Relaxed structures: In4GaP4As

Hydrostatic pressure was applied to In4GaP4As. The atoms and the lattice relaxed at each pressure.

In4GaP4As (I-4m2), relaxed in HSE06 (our DFT code):
{"group": "I-4m2", "cell": {"a": 4.132, "c": 29.396}, "sites": [["As", "2c", 0, 0.5, 0.25], ["Ga", "2b", 0, 0, 0.5], ["In", "4e", 0, 0, 0.0944], ["In", "4e", 0, 0, 0.3041], ["P", "4f", 0, 0.5, 0.0434], ["P", "4f", 0, 0.5, 0.6451]]}

In4GaP4As (I-4m2), relaxed in r2SCAN+D3(BJ)-ATM (our DFT code):
{"group": "I-4m2", "cell": {"a": 4.119, "c": 29.273}, "sites": [["As", "2c", 0, 0.5, 0.25], ["Ga", "2b", 0, 0, 0.5], ["In", "4e", 0, 0, 0.0941], ["In", "4e", 0, 0, 0.3042], ["P", "4f", 0, 0.5, 0.043], ["P", "4f", 0, 0.5, 0.645]]}

In4GaP4As (I-4m2), relaxed in LDA (CP2K):
{"group": "I-4m2", "cell": {"a": 4.092, "c": 29.037}, "sites": [["As", "2c", 0, 0.5, 0.25], ["Ga", "2b", 0, 0, 0.5], ["In", "4e", 0, 0, 0.0942], ["In", "4e", 0, 0, 0.3042], ["P", "4f", 0, 0.5, 0.0431], ["P", "4f", 0, 0.5, 0.6449]]}

In4GaP4As (I-4m2), at 0.5 GPa, relaxed in HSE06 (our DFT code):
{"group": "I-4m2", "cell": {"a": 4.122, "c": 29.329}, "sites": [["As", "2c", 0, 0.5, 0.25], ["Ga", "2b", 0, 0, 0.5], ["In", "4e", 0, 0, 0.0943], ["In", "4e", 0, 0, 0.3041], ["P", "4f", 0, 0.5, 0.0433], ["P", "4f", 0, 0.5, 0.6451]]}

In4GaP4As (I-4m2), at 0.5 GPa, relaxed in PBEsol (our DFT code):
{"group": "I-4m2", "cell": {"a": 4.109, "c": 29.152}, "sites": [["As", "2c", 0, 0.5, 0.25], ["Ga", "2b", 0, 0, 0.5], ["In", "4e", 0, 0, 0.0941], ["In", "4e", 0, 0, 0.3043], ["P", "4f", 0, 0.5, 0.0431], ["P", "4f", 0, 0.5, 0.6449]]}

In4GaP4As (I-4m2), at 0.5 GPa, relaxed in r2SCAN (our DFT code):
{"group": "I-4m2", "cell": {"a": 4.124, "c": 29.311}, "sites": [["As", "2c", 0, 0.5, 0.25], ["Ga", "2b", 0, 0, 0.5], ["In", "4e", 0, 0, 0.0942], ["In", "4e", 0, 0, 0.3042], ["P", "4f", 0, 0.5, 0.0431], ["P", "4f", 0, 0.5, 0.645]]}

In4GaP4As (I-4m2), at 0.5 GPa, relaxed in r2SCAN+D3(BJ)-ATM (our DFT code):
{"group": "I-4m2", "cell": {"a": 4.109, "c": 29.208}, "sites": [["As", "2c", 0, 0.5, 0.25], ["Ga", "2b", 0, 0, 0.5], ["In", "4e", 0, 0, 0.0941], ["In", "4e", 0, 0, 0.3042], ["P", "4f", 0, 0.5, 0.043], ["P", "4f", 0, 0.5, 0.6449]]}

In4GaP4As (I-4m2), at 0.5 GPa, relaxed in LDA (CP2K):
{"group": "I-4m2", "cell": {"a": 4.083, "c": 28.973}, "sites": [["As", "2c", 0, 0.5, 0.25], ["Ga", "2b", 0, 0, 0.5], ["In", "4e", 0, 0, 0.0941], ["In", "4e", 0, 0, 0.3043], ["P", "4f", 0, 0.5, 0.0431], ["P", "4f", 0, 0.5, 0.6449]]}

In4GaP4As (I-4m2), at 1 GPa, relaxed in HSE06 (our DFT code):
{"group": "I-4m2", "cell": {"a": 4.113, "c": 29.264}, "sites": [["As", "2c", 0, 0.5, 0.25], ["Ga", "2b", 0, 0, 0.5], ["In", "4e", 0, 0, 0.0943], ["In", "4e", 0, 0, 0.3041], ["P", "4f", 0, 0.5, 0.0433], ["P", "4f", 0, 0.5, 0.6451]]}

In4GaP4As (I-4m2), at 1 GPa, relaxed in PBEsol (our DFT code):
{"group": "I-4m2", "cell": {"a": 4.1, "c": 29.085}, "sites": [["As", "2c", 0, 0.5, 0.25], ["Ga", "2b", 0, 0, 0.5], ["In", "4e", 0, 0, 0.0941], ["In", "4e", 0, 0, 0.3043], ["P", "4f", 0, 0.5, 0.043], ["P", "4f", 0, 0.5, 0.6449]]}

In4GaP4As (I-4m2), at 1 GPa, relaxed in r2SCAN+D3(BJ)-ATM (our DFT code):
{"group": "I-4m2", "cell": {"a": 4.1, "c": 29.145}, "sites": [["As", "2c", 0, 0.5, 0.25], ["Ga", "2b", 0, 0, 0.5], ["In", "4e", 0, 0, 0.0941], ["In", "4e", 0, 0, 0.3042], ["P", "4f", 0, 0.5, 0.043], ["P", "4f", 0, 0.5, 0.6449]]}

In4GaP4As (I-4m2), at 1 GPa, relaxed in LDA (CP2K):
{"group": "I-4m2", "cell": {"a": 4.074, "c": 28.91}, "sites": [["As", "2c", 0, 0.5, 0.25], ["Ga", "2b", 0, 0, 0.5], ["In", "4e", 0, 0, 0.0941], ["In", "4e", 0, 0, 0.3043], ["P", "4f", 0, 0.5, 0.043], ["P", "4f", 0, 0.5, 0.6449]]}

In4GaP4As (I-4m2), at 2 GPa, relaxed in HSE06 (our DFT code):
{"group": "I-4m2", "cell": {"a": 4.094, "c": 29.141}, "sites": [["As", "2c", 0, 0.5, 0.25], ["Ga", "2b", 0, 0, 0.5], ["In", "4e", 0, 0, 0.0943], ["In", "4e", 0, 0, 0.3042], ["P", "4f", 0, 0.5, 0.0432], ["P", "4f", 0, 0.5, 0.6451]]}

In4GaP4As (I-4m2), at 2 GPa, relaxed in PBEsol (our DFT code):
{"group": "I-4m2", "cell": {"a": 4.081, "c": 28.958}, "sites": [["As", "2c", 0, 0.5, 0.25], ["Ga", "2b", 0, 0, 0.5], ["In", "4e", 0, 0, 0.094], ["In", "4e", 0, 0, 0.3043], ["P", "4f", 0, 0.5, 0.043], ["P", "4f", 0, 0.5, 0.6449]]}

In4GaP4As (I-4m2), at 2 GPa, relaxed in r2SCAN (our DFT code):
{"group": "I-4m2", "cell": {"a": 4.096, "c": 29.122}, "sites": [["As", "2c", 0, 0.5, 0.25], ["Ga", "2b", 0, 0, 0.5], ["In", "4e", 0, 0, 0.0941], ["In", "4e", 0, 0, 0.3042], ["P", "4f", 0, 0.5, 0.043], ["P", "4f", 0, 0.5, 0.6449]]}

In4GaP4As (I-4m2), at 2 GPa, relaxed in r2SCAN+D3(BJ)-ATM (our DFT code):
{"group": "I-4m2", "cell": {"a": 4.082, "c": 29.025}, "sites": [["As", "2c", 0, 0.5, 0.25], ["Ga", "2b", 0, 0, 0.5], ["In", "4e", 0, 0, 0.094], ["In", "4e", 0, 0, 0.3042], ["P", "4f", 0, 0.5, 0.0429], ["P", "4f", 0, 0.5, 0.6449]]}

In4GaP4As (I-4m2), at 2 GPa, relaxed in LDA (CP2K):
{"group": "I-4m2", "cell": {"a": 4.056, "c": 28.79}, "sites": [["As", "2c", 0, 0.5, 0.25], ["Ga", "2b", 0, 0, 0.5], ["In", "4e", 0, 0, 0.0941], ["In", "4e", 0, 0, 0.3043], ["P", "4f", 0, 0.5, 0.043], ["P", "4f", 0, 0.5, 0.6449]]}
